Relaxed structures: Nb4Si3

In Nb4Si3, a fraction x of the Nb atoms was replaced by Ta. Every composition used one cell of 14 atoms with 8 of these sites, and the atoms and the lattice relaxed.

Ta3Nb5Si6 (Amm2), relaxed in PBEsol (VASP):
{"group": "Amm2", "cell": {"a": 4.76, "b": 4.76, "c": 19.396}, "sites": [["Nb", "2a", 0, 0, 0.5704], ["Nb", "2a", 0, 0, 0.8516], ["Nb", "2b", 0.5, 0, 0.0704], ["Nb", "2b", 0.5, 0, 0.3516], ["Nb", "2b", 0.5, 0, 0.6485], ["Si", "2a", 0, 0, 0.0003], ["Si", "2a", 0, 0, 0.2868], ["Si", "2a", 0, 0, 0.7133], ["Si", "2b", 0.5, 0, 0.2133], ["Si", "2b", 0.5, 0, 0.5], ["Si", "2b", 0.5, 0, 0.7868], ["Ta", "2a", 0, 0, 0.1484], ["Ta", "2a", 0, 0, 0.4293], ["Ta", "2b", 0.5, 0, 0.9293]]}

Ta5Nb3Si6 (Amm2), relaxed in PBEsol (VASP):
{"group": "Amm2", "cell": {"a": 4.757, "b": 4.757, "c": 19.408}, "sites": [["Nb", "2a", 0, 0, 0.1485], ["Nb", "2a", 0, 0, 0.4297], ["Nb", "2b", 0.5, 0, 0.9297], ["Si", "2a", 0, 0, 0.2865], ["Si", "2a", 0, 0, 0.7134], ["Si", "2a", 0, 0, 0.9997], ["Si", "2b", 0.5, 0, 0.2135], ["Si", "2b", 0.5, 0, 0.4999], ["Si", "2b", 0.5, 0, 0.7864], ["Ta", "2a", 0, 0, 0.5707], ["Ta", "2a", 0, 0, 0.8515], ["Ta", "2b", 0.5, 0, 0.0706], ["Ta", "2b", 0.5, 0, 0.3515], ["Ta", "2b", 0.5, 0, 0.6484]]}

Ta3NbSi3 (Cmcm), relaxed in PBEsol (VASP):
{"group": "Cmcm", "cell": {"a": 4.756, "b": 19.406, "c": 4.756}, "sites": [["Nb", "4c", 0, 0.3204, 0.25], ["Si", "4c", 0, 0.0364, 0.25], ["Si", "4c", 0, 0.25, 0.75], ["Si", "4c", 0, 0.4636, 0.25], ["Ta", "4c", 0, 0.1015, 0.75], ["Ta", "4c", 0, 0.1797, 0.25], ["Ta", "4c", 0, 0.3985, 0.75]]}

Ta4Si3 (I4/mmm), relaxed in r2SCAN (VASP):
{"group": "I4/mmm", "cell": {"a": 3.38, "c": 19.521}, "sites": [["Si", "2a", 0, 0, 0], ["Si", "4e", 0, 0, 0.2861], ["Ta", "4e", 0, 0, 0.1489], ["Ta", "4e", 0, 0, 0.4292]]}

Ta4Si3 (I4/mmm), relaxed in PBEsol (VASP):
{"group": "I4/mmm", "cell": {"a": 3.359, "c": 19.466}, "sites": [["Si", "2a", 0, 0, 0], ["Si", "4e", 0, 0, 0.286], ["Ta", "4e", 0, 0, 0.1485], ["Ta", "4e", 0, 0, 0.4293]]}
